Crystal record: AgMoO3 (Pm-3m)

AgMoO3 was derived from NaWO3 (Pm-3m) by replacing Na by Ag, then replacing W by Mo.

How was it computed?
The geometry is from PBEsol (VASP, 520 eV cutoff) under symmetry constraints. Values from the machine-learned potential MACE-MPA-0 follow a separate relaxation.

Computing times, on virtual CPUs of a shared server
Method | k-points | One run
PBEsol (VASP) | 10×10×10 | not given
r2SCAN (GPAW) | 10×10×10 | 7.8 min on 2 CPUs
MACE-MPA-0 | n/a | under 1 s on 1 CPU
One run is the wall time to compute the 5-atom cell from scratch, at fixed geometry with those k-points, plus any analysis of its bands, orbitals and charges, which differs between methods.

A machine-learned potential finds that this structure, once disturbed, distorts and gains at least 33 meV per atom. The density of states is a broadened average over interpolated bands, and can be 20% or more from the value at the Fermi level itself.

What does the calculation predict?
Formation energy (eV/atom): PBEsol gives −1.416
Volume per atom (Å³): PBEsol gives 11.65, MACE-MPA-0 gives 12.74
Bulk modulus (GPa): MACE-MPA-0 gives 172
Density of states at E_F (states/eV per atom): PBEsol gives 0.23
Shear modulus (GPa): MACE-MPA-0 gives 57
Highest phonon at Γ (cm⁻¹): MACE-MPA-0 gives 441

It has no band gap in PBEsol, and the states at the Fermi level are mainly Mo d. Local-orbital PBEsol in the program SIESTA disagrees on the highest TO phonon at Γ, giving 616 cm⁻¹.

What is known of its stability?
At 0 K, local-orbital PBEsol in the program SIESTA finds no imaginary vibration at the zone centre, though MACE-MPA-0 finds it unstable, with imaginary vibration in a supercell of 40 atoms (down to 465i cm⁻¹).

Where are the atoms?
data_AgMoO3
_symmetry_space_group_name_H-M 'Pm-3m'
_symmetry_Int_Tables_number 221
_cell_length_a 3.876
_cell_length_b 3.876
_cell_length_c 3.876
_cell_angle_alpha 90
_cell_angle_beta 90
_cell_angle_gamma 90
loop_
_atom_site_label
_atom_site_fract_x
_atom_site_fract_y
_atom_site_fract_z
O1 0 0 0.5
Ag1 0.5 0.5 0.5
Mo1 0 0 0